Relaxed structures: BaNiS2

Films of BaNiS2 with (100) faces were cut to different thicknesses. Each has the bulk's composition, and bare surfaces. The in-plane lattice was held at the bulk's, and all atoms relaxed.

BaNiS2 (P4/nmm), relaxed in PBEsol (VASP):
{"group": "P4/nmm", "origin": 2, "cell": {"a": 4.339, "c": 8.761}, "sites": [["Ba", "2c", 0.25, 0.25, 0.2001], ["Ni", "2c", 0.25, 0.25, 0.5871], ["S", "2b", 0.25, 0.75, 0.5], ["S", "2c", 0.25, 0.25, 0.8452]]}

The (100) surface of BaNiS2 (P4/nmm), 4.3 Å film, relaxed in PBEsol (VASP):
8
Lattice="4.3386 0 0 0 8.7612 0 0 0 15.1722" pbc="T T F"
S 2.169 4.403 6.353
S 0 7.353 6.531
Ba 0 1.731 6.693
Ni 0 5.143 6.774
Ni 2.169 3.618 8.398
Ba 2.169 7.03 8.479
S 2.169 1.408 8.641
S 0 4.358 8.82

The (100) surface of BaNiS2 (P4/nmm), 6.5 Å film, relaxed in PBEsol (VASP):
12
Lattice="4.3386 0 0 0 8.7612 0 0 0 17.3445" pbc="T T F"
S 2.169 4.327 6.518
S 0 7.407 6.457
Ba 0 1.738 6.607
Ni 0 5.247 6.7
S 2.169 1.353 8.672
Ni 2.169 3.649 8.672
S 0 4.29 8.672
Ba 2.169 6.984 8.672
Ni 0 5.247 10.644
Ba 0 1.738 10.737
S 2.169 4.327 10.826
S 0 7.407 10.887

The (100) surface of BaNiS2 (P4/nmm), 8.7 Å film, relaxed in PBEsol (VASP):
16
Lattice="4.3386 0 0 0 8.7612 0 0 0 19.5167" pbc="T T F"
S 0 7.416 6.424
S 2.169 4.407 6.584
Ba 0 1.752 6.66
Ni 0 5.255 6.737
S 2.169 1.338 8.645
Ba 2.169 7.014 8.562
Ni 2.169 3.613 8.703
S 0 4.286 8.735
S 2.169 4.476 10.782
Ni 0 5.148 10.814
S 0 7.423 10.872
Ba 0 1.748 10.955
Ni 2.169 3.506 12.78
S 0 4.355 12.932
Ba 2.169 7.009 12.857
S 2.169 1.346 13.092
